Relaxed structures: TaVSe5

Hydrostatic pressure was applied to TaVSe5. The atoms and the lattice relaxed at each pressure.

TaVSe5 (Pm), at 1 GPa, spin-polarized, relaxed in PBE (VASP):
{"group": "Pm", "cell": {"a": 5.023, "b": 4.375, "c": 7.853, "beta": 90.28}, "sites": [["Se", "1a", 0.2573, 0, 0.0936], ["Se", "1a", 0.474, 0, 0.4947], ["Se", "1a", 0.7387, 0, 0.8871], ["Se", "1b", 0.0994, 0.5, 0.7272], ["Se", "1b", 0.9236, 0.5, 0.3034], ["Ta", "1a", 0.7175, 0, 0.2222], ["V", "1a", 0.2894, 0, 0.7719]]}

TaVSe5 (Pm), at 2 GPa, spin-polarized, relaxed in PBE (VASP):
{"group": "Pm", "cell": {"a": 4.974, "b": 4.339, "c": 7.807, "beta": 90.81}, "sites": [["Se", "1a", 0.2583, 0, 0.0929], ["Se", "1a", 0.473, 0, 0.4944], ["Se", "1a", 0.7379, 0, 0.8871], ["Se", "1b", 0.0897, 0.5, 0.7222], ["Se", "1b", 0.9332, 0.5, 0.3097], ["Ta", "1a", 0.7236, 0, 0.2236], ["V", "1a", 0.2843, 0, 0.7701]]}

TaVSe5 (Pm), at 4 GPa, spin-polarized, relaxed in PBE (VASP):
{"group": "Pm", "cell": {"a": 4.927, "b": 4.224, "c": 7.756, "beta": 91.98}, "sites": [["Se", "1a", 0.2586, 0, 0.0906], ["Se", "1a", 0.4783, 0, 0.4963], ["Se", "1a", 0.7338, 0, 0.8894], ["Se", "1b", 0.0695, 0.5, 0.7102], ["Se", "1b", 0.953, 0.5, 0.3195], ["Ta", "1a", 0.7287, 0, 0.2264], ["V", "1a", 0.2781, 0, 0.7677]]}
